Relaxed structures: GeSi2N4

The amount of Ga in GeSi2N4 was varied, by putting it in place of one Si atom (site 2 of 2) in cells of 28 and 14 atoms. In each cell the atoms and the lattice relaxed.

Ga substituting for Si (site 2 of 2) in GeSi2N4 (P21/m), 12.5% Ga, spin-polarized, relaxed in r2SCAN (VASP):
28
Lattice="0 -5.9611 0 3.8866 0 -6.7749 3.9231 2.9805 6.7962" pbc="T T T"
N 2.788 -3.951 -4.56
N 2.848 -0.971 -4.481
Ge 3.685 -2.463 -3.996
Ge 3.685 0.522 -3.996
N 3.904 -2.482 -2.17
N 3.904 0.541 -2.17
N 6.302 -0.971 -2.089
N 6.301 -3.951 -1.946
Si 5.51 -2.441 -1.527
Si 5.51 0.5 -1.527
Si 2.511 -2.464 -1.149
Si 2.511 0.523 -1.149
N 2.469 -3.951 -0.199
N 2.445 -0.971 -0.217
N 5.361 -2.354 0.161
N 5.361 0.413 0.161
Si 5.359 -0.971 1.137
Ga 5.331 2.01 1.124
Si 2.252 -3.951 1.53
Si 2.291 -0.971 1.521
N 1.489 -2.458 1.987
N 1.489 0.517 1.987
N 3.926 -0.971 2.177
N 3.81 -3.951 2.293
Ge 4.139 -0.971 4.029
Ge 4.11 2.01 4.12
N 5.022 -2.454 4.624
N 5.022 0.513 4.624

Ga substituting for Si (site 2 of 2) in GeSi2N4 (P21/m), 12.5% Ga, spin-polarized, relaxed in PBEsol (VASP):
28
Lattice="0 -5.969 0 3.8966 0 -6.7763 3.9296 2.9845 6.7955" pbc="T T T"
N 2.782 -3.956 -4.561
N 2.831 -0.972 -4.481
Ge 3.682 -2.465 -4.006
Ge 3.682 0.522 -4.006
N 3.915 -2.487 -2.178
N 3.915 0.544 -2.178
N 6.325 -0.972 -2.103
N 6.328 -3.956 -1.96
Si 5.532 -2.447 -1.542
Si 5.532 0.503 -1.542
Si 2.523 -2.469 -1.139
Si 2.523 0.525 -1.139
N 2.484 -3.956 -0.186
N 2.46 -0.972 -0.206
N 5.368 -2.363 0.153
N 5.368 0.419 0.153
Si 5.354 -0.972 1.132
Ga 5.312 2.013 1.126
Si 2.293 -0.972 1.54
Si 2.27 -3.956 1.555
N 1.478 -2.46 1.995
N 1.478 0.517 1.995
N 3.932 -0.972 2.18
N 3.823 -3.956 2.294
Ge 4.164 -0.972 4.023
Ge 4.134 2.013 4.094
N 5.039 -2.458 4.629
N 5.039 0.514 4.629

Ga substituting for Si (site 2 of 2) in GeSi2N4 (P21/m), 25% Ga, spin-polarized, relaxed in r2SCAN (VASP):
14
Lattice="0 -2.9958 0 -3.9301 0 6.8449 -3.9555 0 -6.8602" pbc="T T T"
N -4.995 -0.976 -4.525
Ge -4.133 -2.473 -4.051
N -3.946 -2.473 -2.21
N -1.527 -0.976 -2.078
Si -2.33 -2.473 -1.603
Si -5.347 -2.473 -1.177
N -5.389 -0.976 -0.226
N -2.472 -2.473 0.073
Ga -2.492 -0.976 1.146
Si -5.599 -0.976 1.523
N -6.389 -2.473 1.971
N -4.028 -0.976 2.277
Ge -3.725 -0.976 4.103
N -2.826 -2.473 4.671

Ga substituting for Si (site 2 of 2) in GeSi2N4 (P21/m), 25% Ga, spin-polarized, relaxed in PBEsol (VASP) (doubtful):
14
Lattice="0 -2.9955 0 -3.9368 0 6.8604 -3.9486 0 -6.8679" pbc="T T T"
N -5.015 -0.975 -4.519
Ge -4.143 -2.473 -4.056
N -3.939 -2.473 -2.214
N -1.516 -0.975 -2.098
Si -2.31 -2.473 -1.6
Si -5.338 -2.473 -1.163
N -5.39 -0.975 -0.211
N -2.476 -2.473 0.073
Ga -2.509 -0.975 1.136
Si -5.598 -0.975 1.547
N -6.403 -2.473 1.989
N -4.022 -0.975 2.282
Ge -3.717 -0.975 4.099
N -2.821 -2.473 4.681
